Relaxed structures: Ba2SnO4

Films of Ba2SnO4 with (001) faces were cut to different thicknesses. Each has the bulk's composition, and bare surfaces. The in-plane lattice was held at the bulk's, and all atoms relaxed.

Ba2SnO4 (I4/mmm), relaxed in PBE (VASP):
{"group": "I4/mmm", "cell": {"a": 4.224, "c": 13.436}, "sites": [["Ba", "4e", 0, 0, 0.3545], ["O", "4c", 0, 0.5, 0], ["O", "4e", 0, 0, 0.1557], ["Sn", "2a", 0, 0, 0]]}

The (001) surface of Ba2SnO4 (I4/mmm), 6.7 Å film, relaxed in PBE (VASP):
7
Lattice="4.2243 0 0 0 4.2243 0 0 0 17.1848" pbc="T T F"
O 2.112 2.112 6.52
Ba 0 0 6.644
O 2.112 0 8.592
O 0 2.112 8.592
Sn 2.112 2.112 8.592
Ba 0 0 10.541
O 2.112 2.112 10.665

The (001) surface of Ba2SnO4 (I4/mmm), 13.4 Å film, relaxed in PBE (VASP):
14
Lattice="4.2243 0 0 0 4.2243 0 0 0 23.9029" pbc="T T F"
O 2.112 2.112 6.515
Ba 0 0 6.648
O 2.112 0 8.586
O 0 2.112 8.586
Sn 2.112 2.112 8.582
Ba 0 0 10.552
O 2.112 2.112 10.682
O 0 0 13.221
Ba 2.112 2.112 13.351
Sn 0 0 15.321
O 2.112 0 15.317
O 0 2.112 15.317
Ba 2.112 2.112 17.255
O 0 0 17.388

The (001) surface of Ba2SnO4 (I4/mmm), 20.2 Å film, relaxed in PBE (VASP):
21
Lattice="4.2243 0 0 0 4.2243 0 0 0 30.621" pbc="T T F"
O 2.112 2.112 6.512
Ba 0 0 6.644
O 2.112 0 8.582
O 0 2.112 8.582
Sn 2.112 2.112 8.578
Ba 0 0 10.548
O 2.112 2.112 10.679
O 0 0 13.217
Ba 2.112 2.112 13.353
Sn 0 0 15.311
O 2.112 0 15.311
O 0 2.112 15.311
Ba 2.112 2.112 17.268
O 0 0 17.404
O 2.112 2.112 19.942
Ba 0 0 20.074
O 2.112 0 22.039
O 0 2.112 22.039
Sn 2.112 2.112 22.043
Ba 0 0 23.977
O 2.112 2.112 24.109
